Crystal record: Ba2IrZnSe6 (Fm-3m)

Ba2IrZnSe6 was built from Ba2IrZnO6 (Fm-3m) by replacing O by Se.

Method
PBEsol: plane-wave DFT (VASP), gave the structure
PBEsol+SOC: plane-wave DFT (VASP), at the PBEsol geometry
MACE-MPA-0: machine-learned potential, relaxed for itself
r2SCAN: meta-GGA DFT (GPAW), relaxed for itself

Computing times, on virtual CPUs of a shared Intel Xeon server
Method | k-points | One run
PBEsol (VASP) | 6×6×6 | not given
PBEsol+SOC (VASP) | 6×6×6 | not given
r2SCAN (GPAW) | 6×6×6 | 2.6 min on 8 CPUs
SCAN+rVV10 (VASP) | 6×6×6 | not given
MACE-MPA-0 | n/a | under 1 s on 1 CPU
One run is the wall time to compute the 10-atom cell from scratch, at fixed geometry with those k-points, plus any analysis of its bands, orbitals and charges, which differs between methods.

A machine-learned potential finds that this structure, once disturbed, distorts and gains at least 154 meV per atom. The density of states is a broadened average over interpolated bands, and can be 20% or more from the value at the Fermi level itself.

Structure
The crystal is cubic (Fm-3m). Its primitive cell in POSCAR format:
Ba2IrZnSe6
1.0
0 4.991 4.991
4.991 0 4.991
4.991 4.991 0
Se Zn Ba Ir
6 1 2 1
Direct
0.7478 0.2522 0.2522
0.2522 0.7478 0.7478
0.2522 0.7478 0.2522
0.7478 0.2522 0.7478
0.2522 0.2522 0.7478
0.7478 0.7478 0.2522
0 0 0
0.25 0.25 0.25
0.75 0.75 0.75
0.5 0.5 0.5

Properties
Formation energy (eV/atom): PBEsol gives −0.753, MACE-MPA-0 gives −0.800
Volume per atom (Å³): PBEsol gives 24.86, MACE-MPA-0 gives 26.51, r2SCAN gives 25.80
Density of states at E_F (states/eV per atom): PBEsol gives 1.42, PBEsol+SOC gives 0.94, r2SCAN gives 1.41
Highest phonon at Γ (cm⁻¹): PBEsol gives 244, MACE-MPA-0 gives 197

It has no band gap in PBEsol, and the states at the Fermi level are mainly Se p and Ir d. The hybrid HSE06 in the program VASP has no result, as it failed a test of convergence.

Stability
At 0 K, PBEsol finds it unstable, with imaginary vibration at the zone centre (down to 77i cm⁻¹).